Relaxed structures: Pt2Al

Biaxial strain was applied to Pt2Al in the (100) plane. Positive strain is tensile. The atoms and the rest of the lattice relaxed, so that the only stress is the imposed one.

Pt2Al (Pmma), -1% biaxial strain in the (100) plane, relaxed in r2SCAN (VASP):
{"group": "Pmma", "cell": {"a": 16.527, "b": 3.885, "c": 5.408}, "sites": [["Al", "2c", 0, 0, 0.5], ["Al", "2f", 0.25, 0.5, 0.7056], ["Al", "4j", 0.0914, 0.5, 0.1911], ["Pt", "2a", 0, 0, 0], ["Pt", "2f", 0.25, 0.5, 0.2271], ["Pt", "4i", 0.1561, 0, 0.4466], ["Pt", "4i", 0.1678, 0, 0.9427], ["Pt", "4j", 0.0692, 0.5, 0.7019]]}

Pt2Al (Pmma), -1% biaxial strain in the (100) plane, relaxed in PBEsol (VASP):
{"group": "Pmma", "cell": {"a": 16.451, "b": 3.869, "c": 5.389}, "sites": [["Al", "2c", 0, 0, 0.5], ["Al", "2f", 0.25, 0.5, 0.7062], ["Al", "4j", 0.0913, 0.5, 0.1935], ["Pt", "2a", 0, 0, 0], ["Pt", "2f", 0.25, 0.5, 0.2248], ["Pt", "4i", 0.1575, 0, 0.45], ["Pt", "4i", 0.1675, 0, 0.9461], ["Pt", "4j", 0.0703, 0.5, 0.7036]]}

Pt2Al (Pmma), -2% biaxial strain in the (100) plane, relaxed in r2SCAN (VASP):
{"group": "Pmma", "cell": {"a": 16.707, "b": 3.846, "c": 5.354}, "sites": [["Al", "2c", 0, 0, 0.5], ["Al", "2f", 0.25, 0.5, 0.7054], ["Al", "4j", 0.0916, 0.5, 0.1917], ["Pt", "2a", 0, 0, 0], ["Pt", "2f", 0.25, 0.5, 0.2271], ["Pt", "4i", 0.1557, 0, 0.4454], ["Pt", "4i", 0.1681, 0, 0.9414], ["Pt", "4j", 0.0693, 0.5, 0.7017]]}

Pt2Al (Pmma), -2% biaxial strain in the (100) plane, relaxed in PBEsol (VASP):
{"group": "Pmma", "cell": {"a": 16.626, "b": 3.83, "c": 5.334}, "sites": [["Al", "2c", 0, 0, 0.5], ["Al", "2f", 0.25, 0.5, 0.706], ["Al", "4j", 0.0915, 0.5, 0.1943], ["Pt", "2a", 0, 0, 0], ["Pt", "2f", 0.25, 0.5, 0.2247], ["Pt", "4i", 0.1573, 0, 0.4491], ["Pt", "4i", 0.1677, 0, 0.9453], ["Pt", "4j", 0.0704, 0.5, 0.7034]]}

Pt2Al (Pmma), -3% biaxial strain in the (100) plane, relaxed in r2SCAN (VASP):
{"group": "Pmma", "cell": {"a": 16.919, "b": 3.807, "c": 5.299}, "sites": [["Al", "2c", 0, 0, 0.5], ["Al", "2f", 0.25, 0.5, 0.7047], ["Al", "4j", 0.0917, 0.5, 0.1915], ["Pt", "2a", 0, 0, 0], ["Pt", "2f", 0.25, 0.5, 0.2269], ["Pt", "4i", 0.1552, 0, 0.4432], ["Pt", "4i", 0.1685, 0, 0.9392], ["Pt", "4j", 0.0695, 0.5, 0.7012]]}

Pt2Al (Pmma), -3% biaxial strain in the (100) plane, relaxed in PBEsol (VASP):
{"group": "Pmma", "cell": {"a": 16.832, "b": 3.791, "c": 5.28}, "sites": [["Al", "2c", 0, 0, 0.5], ["Al", "2f", 0.25, 0.5, 0.7052], ["Al", "4j", 0.0917, 0.5, 0.1943], ["Pt", "2a", 0, 0, 0], ["Pt", "2f", 0.25, 0.5, 0.2243], ["Pt", "4i", 0.1569, 0, 0.4474], ["Pt", "4i", 0.168, 0, 0.9435], ["Pt", "4j", 0.0705, 0.5, 0.703]]}

Pt2Al (Pmma), -3% biaxial strain in the (100) plane, other dimensions held, relaxed in r2SCAN (VASP):
{"group": "Pmma", "cell": {"a": 16.372, "b": 3.807, "c": 5.299}, "sites": [["Al", "2c", 0, 0, 0.5], ["Al", "2f", 0.25, 0.5, 0.7051], ["Al", "4j", 0.0908, 0.5, 0.1941], ["Pt", "2a", 0, 0, 0], ["Pt", "2f", 0.25, 0.5, 0.2235], ["Pt", "4i", 0.1571, 0, 0.4475], ["Pt", "4i", 0.1677, 0, 0.9435], ["Pt", "4j", 0.0699, 0.5, 0.7017]]}

Pt2Al (Pmma), -3% biaxial strain in the (100) plane, other dimensions held, relaxed in PBEsol (VASP):
{"group": "Pmma", "cell": {"a": 16.3, "b": 3.791, "c": 5.28}, "sites": [["Al", "2c", 0, 0, 0.5], ["Al", "2f", 0.25, 0.5, 0.706], ["Al", "4j", 0.0907, 0.5, 0.1963], ["Pt", "2a", 0, 0, 0], ["Pt", "2f", 0.25, 0.5, 0.2223], ["Pt", "4i", 0.1582, 0, 0.4503], ["Pt", "4i", 0.1674, 0, 0.9465], ["Pt", "4j", 0.0707, 0.5, 0.7033]]}
